Computed properties of Sn3GeSe4S4 (P1)

This crystal was built from SiS2 (P21/c) by replacing Si by Ge, then making a 1 + 1 superlattice of S and Se (100) planes, then replacing 75% of the Ge by Sn in an ordered pattern.

Method
r2SCAN+D3(BJ): meta-GGA DFT (VASP), gave the structure
HSE06+D3(BJ): hybrid DFT (VASP), at the r2SCAN+D3(BJ) geometry

Computing times, on virtual CPUs of a shared Intel Xeon server
Method | k-points | One run
r2SCAN+D3(BJ) (VASP) | 4×4×3 | not given
r2SCAN+D3(BJ) (GPAW) | 4×4×3 | 11 min on 8 CPUs
TM (VASP) | 4×4×3 | not given
B3PW91 (VASP) | 2×2×2 | not given
HSE06+D3(BJ) (VASP) | 2×2×2 | not given
One run is the wall time to compute the 12-atom cell from scratch, at fixed geometry with those k-points, plus any analysis of its bands, orbitals and charges, which differs between methods.

The formation energy's elemental references include the S8 molecule.

Structure
data_Sn3GeSe4S4
_symmetry_space_group_name_H-M 'P1'
_symmetry_Int_Tables_number 1
_cell_length_a 6.246
_cell_length_b 6.37
_cell_length_c 8.82
_cell_angle_alpha 90.54
_cell_angle_beta 90.62
_cell_angle_gamma 99.34
loop_
_atom_site_label
_atom_site_fract_x
_atom_site_fract_y
_atom_site_fract_z
Sn1 0.1342 0.1306 0.8703
Sn2 0.8689 0.86 0.147
Ge1 0.8608 0.3649 0.3609
Sn3 0.1302 0.6327 0.6254
Se1 0.2412 0.4839 0.3741
S1 0.7476 0.4933 0.5777
S2 0.7545 0.9778 0.9024
Se2 0.2718 0.0024 0.1216
Se3 0.2557 0.5284 0.8831
S3 0.7269 0.483 0.1488
S4 0.7365 0.0168 0.3716
Se4 0.2717 0.0261 0.6171

Stability
At 0 K, the machine-learned potential SevenNet-l3i5+D3(BJ) finds no imaginary vibration in a supercell of 48 atoms.

Properties
Method | Band gap (eV) | Formation energy (eV/atom) | Volume per atom (Å³) | Harmonic-mean electron mass (m_e)
r2SCAN+D3(BJ) | 1.86 | −0.400 | 28.85 | 0.290
HSE06+D3(BJ) | 2.43 | n/a | n/a | n/a

In r2SCAN+D3(BJ) the gap is direct; the valence edge is mainly Se p. Rev-vdW-DF2 in the program VASP disagrees on the band gap, giving 1.13 eV.